Crystal record: Mg2In4SbAs (Cc)

Mg2In4SbAs was derived from MgIn2Sb (Cm; itself made from MgPb by substitution) by replacing 50% of the Sb by As in an ordered pattern.

Method
VASP relaxed the cell in PBEsol, with PBE PAW potentials (Mg, As, In_d, Sb), a 450 eV cutoff, Gaussian smearing of 0.1 eV. That geometry also served for LAK (VASP). A copy was also relaxed with the machine-learned potential PET-OMat-S.

Computing times, on virtual CPUs of a shared server
Method | k-points | One run
PBEsol (VASP) | 5×5×3 | 2.5 min on 6 CPUs
LAK (VASP) | 5×5×3 | 11 min on 6 CPUs
PET-OMat-S | n/a | under 1 s on 1 CPU
One run is the wall time to compute the 16-atom cell from scratch, at fixed geometry with those k-points, plus any analysis of its bands, orbitals and charges, which differs between methods.

The density of states is a broadened average over interpolated bands, and can be 20% or more from the value at the Fermi level itself.

Structure
The crystal is monoclinic (Cc). Its primitive cell in extended XYZ format, in Å:
16
Lattice="-1.5342 4.0207 5.2601 -1.5342 -4.0207 5.2601 9.4741 0 -0.6297" pbc="T T T"
Mg 7.424 0.3 3.136
Mg 2.882 2.375 3.549
Mg 6.084 -0.365 8.494
Mg 2.687 -2.31 3.451
In 0.529 -0.033 1.862
In 3.661 -1.981 6.759
In -1.076 -0.029 7.074
In 3.732 2.044 6.808
In 3.1 -0.061 0.612
In 6.299 -2.132 5.422
In 1.562 0.121 5.737
In 6.303 2.071 5.557
Sb 4.534 -0.037 3.87
Sb -0.203 -1.973 4.184
As 0.262 1.928 3.832
As 3.465 0.083 8.777

Properties
Formation energy (eV/atom): PBEsol gives −0.099, PET-OMat-S gives −0.098
Volume per atom (Å³): PBEsol gives 24.56, PET-OMat-S gives 26.70
Bulk modulus (GPa): PET-OMat-S gives 28
Density of states within 0.4 eV of E_F (states/eV per atom): PBEsol gives 0.31, LAK gives 0.25

It has no band gap in PBEsol. With 6×6×5 k-points in place of 5×5×3, PBEsol gives a density of states within 0.4 eV of E_F of 0.34 states/eV per atom.

Stability
At 0 K, PET-OMat-S finds no imaginary vibration in a supercell of 64 atoms.